Relaxed structures: Ag3Cu4Al3

The amount of Pt in Ag3Cu4Al3 was varied, by putting it in place of one Cu atom (site 3 of 4) in cells of 40 and 10 atoms. In each cell the atoms and the lattice relaxed.

Pt substituting for Cu (site 3 of 4) in Ag3Cu4Al3 (P3m1), 6.25% Pt, relaxed in r2SCAN (VASP):
{"group": "P3m1", "cell": {"a": 5.609, "c": 21.287}, "sites": [["Ag", "1a", 0, 0, 0.144], ["Ag", "1b", "1/3", "2/3", 0.4458], ["Ag", "1b", "1/3", "2/3", 0.6612], ["Ag", "3d", 0, 0.5, 0.1446], ["Ag", "3d", 0.3336, 0.1668, 0.4458], ["Ag", "3d", 0.3347, 0.1674, 0.6575], ["Al", "1a", 0, 0, 0.3388], ["Al", "1a", 0, 0, 0.5524], ["Al", "1a", 0, 0, 0.9485], ["Al", "3d", 0.0012, 0.5006, 0.9493], ["Al", "3d", 0.0013, 0.5007, 0.5536], ["Al", "3d", 0.5001, 0.0001, 0.3386], ["Cu", "1b", "1/3", "2/3", 0.0409], ["Cu", "1b", "1/3", "2/3", 0.2482], ["Cu", "1b", "1/3", "2/3", 0.856], ["Cu", "3d", 0.3321, 0.1661, 0.2481], ["Cu", "3d", 0.3335, 0.1667, 0.0405], ["Cu", "3d", 0.3437, 0.1718, 0.8577], ["Cu", "3d", 0.5006, 0.0012, 0.7641], ["Pt", "1a", 0, 0, 0.7655]]}

Pt substituting for Cu (site 3 of 4) in Ag3Cu4Al3 (P3m1), 6.25% Pt, relaxed in PBEsol (VASP):
{"group": "P3m1", "cell": {"a": 5.591, "c": 21.123}, "sites": [["Ag", "1a", 0, 0, 0.1441], ["Ag", "1b", "1/3", "2/3", 0.4459], ["Ag", "1b", "1/3", "2/3", 0.6608], ["Ag", "3d", 0.3336, 0.1668, 0.4459], ["Ag", "3d", 0.3347, 0.1673, 0.6575], ["Ag", "3d", 0.5, 0, 0.1447], ["Al", "1a", 0, 0, 0.3389], ["Al", "1a", 0, 0, 0.5526], ["Al", "1a", 0, 0, 0.9486], ["Al", "3d", 0.0013, 0.5006, 0.9495], ["Al", "3d", 0.0013, 0.5006, 0.5538], ["Al", "3d", 0.5001, 0.0002, 0.3386], ["Cu", "1b", "1/3", "2/3", 0.0418], ["Cu", "1b", "1/3", "2/3", 0.2477], ["Cu", "1b", "1/3", "2/3", 0.8556], ["Cu", "3d", 0.3318, 0.1659, 0.2476], ["Cu", "3d", 0.3336, 0.1668, 0.0413], ["Cu", "3d", 0.3441, 0.172, 0.8573], ["Cu", "3d", 0.5007, 0.0014, 0.7635], ["Pt", "1a", 0, 0, 0.7651]]}

Pt substituting for Cu (site 3 of 4) in Ag3Cu4Al3 (P3m1), 25% Pt, relaxed in r2SCAN (VASP):
10
Lattice="-1.4077 2.4382 0 -1.4077 -2.4382 0 0 0 21.4398" pbc="T T T"
Cu -1.408 0.813 0.922
Ag 0 0 3.128
Cu -1.408 0.813 5.324
Al 0 0 7.239
Ag -1.408 0.813 9.51
Al 0 0 11.787
Ag -1.408 0.813 13.995
Pt 0 0 16.396
Cu -1.408 0.813 18.479
Al 0 0 20.42

Pt substituting for Cu (site 3 of 4) in Ag3Cu4Al3 (P3m1), 25% Pt, relaxed in PBEsol (VASP):
10
Lattice="-1.4019 2.4282 0 -1.4019 -2.4282 0 0 0 21.2858" pbc="T T T"
Cu -1.402 0.809 0.93
Ag 0 0 3.106
Cu -1.402 0.809 5.274
Al 0 0 7.189
Ag -1.402 0.809 9.448
Al 0 0 11.71
Ag -1.402 0.809 13.897
Pt 0 0 16.264
Cu -1.402 0.809 18.337
Al 0 0 20.275
